Orthorhombic Mn3FeRu2As3 from first principles

This crystal was built from MnFeAs (P-62m) by replacing 66.7% of the Fe by Ru in an ordered pattern.

We optimised the atoms and lattice with plane-wave PBE in GPAW, keeping the symmetry. For comparison we relaxed it with the machine-learned potential SevenNet-l3i5.

Computing times, on virtual CPUs of a shared server
Method | k-points | One run
PBE (GPAW) | 6×6×10 | 2.7 min on 8 CPUs
SevenNet-l3i5 | n/a | under 1 s on 1 CPU
One run is the wall time to compute the 9-atom cell from scratch, at fixed geometry with those k-points, plus any analysis of its bands, orbitals and charges, which differs between methods.

The density of states is a broadened average over interpolated bands, and can be 20% or more from the value at the Fermi level itself. The formation energy's elemental references include antiferromagnetic fcc Mn. The spins were started parallel, and another order may lie lower.

data_Mn3FeRu2As3
_symmetry_space_group_name_H-M 'Amm2'
_symmetry_Int_Tables_number 38
_cell_length_a 3.553
_cell_length_b 11.273
_cell_length_c 6.415
_cell_angle_alpha 90
_cell_angle_beta 90
_cell_angle_gamma 90
loop_
_atom_site_label
_atom_site_fract_x
_atom_site_fract_y
_atom_site_fract_z
Mn1 0.5 0.3028 0.2932
Mn2 0.5 0 0.4142
Ru1 0 0.1293 0.1272
Fe1 0 0 0.7428
As1 0 0.3354 0.0031
As2 0.5 0 0.996

Property | Method and value
Formation energy (eV/atom) | PBE gives −0.168, SevenNet-l3i5 gives −0.250
Spin moment per atom (μB) | PBE gives 1.36
Volume per atom (Å³) | PBE gives 14.27, SevenNet-l3i5 gives 14.24
Bulk modulus (GPa) | SevenNet-l3i5 gives 175
Density of states within 0.4 eV of E_F (states/eV per atom) | PBE gives 0.56

It has no band gap in PBE, and the states at the Fermi level are mainly Mn d and Ru d.

At 0 K, SevenNet-l3i5 finds it unstable, with imaginary vibration in a supercell of 72 atoms (down to 26i cm⁻¹).